Relaxed structures: In3P2Sb

Films of In3P2Sb with (11-20) faces were cut to different thicknesses. Each has the bulk's composition, and bare surfaces. Indices refer to the conventional cell of the ordered crystal (P3m1). On the cubic axes of the simpler crystal in which P and Sb aren't told apart, (11-20) is of the type {110}. The in-plane lattice was held at the bulk's, and all atoms relaxed.

The (11-20) surface of In3P2Sb (P3m1), 4.3 Å film, relaxed in PBEsol (VASP):
12
Lattice="10.5957 0 0 0 7.4509 0 0 0 15.1514" pbc="T T F"
Sb 2.524 3.918 5.952
P 9.526 1.379 6.397
P 6.082 6.447 6.376
In 0.044 3.492 7.223
In 7.205 1.048 7.319
In 3.756 6.068 7.279
In 7.205 4.774 7.832
In 3.756 2.343 7.872
In 0.044 7.217 7.929
P 6.082 2.722 8.775
P 9.526 5.105 8.754
Sb 2.524 0.192 9.2

The (11-20) surface of In3P2Sb (P3m1), 6.5 Å film, relaxed in PBEsol (VASP):
18
Lattice="10.5957 0 0 0 7.4509 0 0 0 17.3028" pbc="T T F"
Sb 2.667 3.613 6.017
P 9.601 1.262 6.378
P 6.306 6.216 6.376
In 3.829 6.029 6.785
In 10.591 3.53 6.922
In 7.164 1.065 6.968
Sb 2.506 0.191 8.651
In 10.263 0.196 8.651
P 6.091 2.688 8.651
In 3.503 2.822 8.651
In 6.965 5.15 8.651
P 9.559 5.129 8.651
In 7.164 1.065 10.335
In 10.591 3.53 10.381
In 3.829 6.029 10.518
P 9.601 1.262 10.925
P 6.306 6.216 10.927
Sb 2.667 3.613 11.285

The (11-20) surface of In3P2Sb (P3m1), 8.6 Å film, relaxed in PBEsol (VASP):
24
Lattice="10.5957 0 0 0 7.4509 0 0 0 19.4541" pbc="T T F"
Sb 2.612 3.663 5.874
P 9.633 1.249 6.428
P 6.299 6.229 6.391
In 3.838 5.959 6.879
In 7.233 1.011 7.137
In 0.045 3.489 7.076
In 3.607 2.673 8.34
In 10.357 0.087 8.58
In 6.979 5.075 8.564
Sb 2.576 0.114 8.748
P 6.143 2.628 8.734
P 9.552 5.077 8.733
P 9.552 1.351 10.721
Sb 2.576 3.839 10.706
P 6.143 6.354 10.72
In 6.979 1.349 10.89
In 10.357 3.813 10.874
In 3.607 6.399 11.114
In 7.233 4.737 12.318
In 0.045 7.214 12.379
In 3.838 2.234 12.575
P 9.633 4.975 13.026
P 6.299 2.504 13.063
Sb 2.612 7.389 13.58
